Computed properties of Mg5HgS2Te4 (P3m1)

This crystal was modelled from Cd5HgS2Te4 (P3m1; itself made from CdTe by substitution) by replacing Cd by Mg.

Method
Structure relaxed by HSE06 in our DFT code. Relaxed separately: r2SCAN (our DFT code) and the machine-learned potential PET-OMat-S.

Computing times, on virtual CPUs of a shared AMD EPYC server
Method | k-points | One run
HSE06 (our DFT code) | 10×10×2 | 74 s on 12 CPUs
r2SCAN (our DFT code) | 10×10×2 | 3 min on 1 CPU
r2SCAN (our DFT code, second run) | 10×10×2 | 86 s on 1 CPU
HISS (our DFT code) | 5×5×1 | 85 s on 2 CPUs
PET-OMat-S | n/a | under 1 s on 1 CPU
One run is the wall time to compute the 12-atom cell from scratch, at fixed geometry with those k-points, plus any analysis of its bands, orbitals and charges, which differs between methods.

Spin-orbit coupling is left out of the properties listed below, though the crystal holds Hg and Te. The formation energy's elemental references include the S8 molecule.

Structure
{"space_group": "P3m1 (No. 156)", "abc_angstrom": [4.423, 4.423, 21.291], "angles": [90, 90, 120], "sites": [["S", "1a", 0, 0, 0.1429], ["S", "1b", 0.3333, 0.6667, 0.2813], ["Mg", "1a", 0, 0, 0.0283], ["Mg", "1b", 0.3333, 0.6667, 0.1678], ["Mg", "1a", 0, 0, 0.3044], ["Mg", "1b", 0.3333, 0.6667, 0.484], ["Mg", "1a", 0, 0, 0.6635], ["Te", "1a", 0, 0, 0.4368], ["Te", "1b", 0.3333, 0.6667, 0.6163], ["Te", "1a", 0, 0, 0.7961], ["Te", "1b", 0.3333, 0.6667, 0.9809], ["Hg", "1b", 0.3333, 0.6667, 0.8479]]}

Stability
At 0 K, PET-OMat-S finds no imaginary vibration in a supercell of 48 atoms.

Properties
Method | Band gap (eV) | Formation energy (eV/atom) | Volume per atom (Å³) | Bulk modulus (GPa)
HSE06 | 1.54 | −1.034 | 30.06 | n/a
r2SCAN | 1.21 | −1.058 | 30.10 | n/a
PET-OMat-S | n/a | −0.883 | 30.79 | 38

In HSE06 the gap is direct. Local-orbital LDA in the program GPAW disagrees on the band gap, giving 0.63 eV. PBEsol in our DFT code disagrees on the band gap, giving 0.80 eV.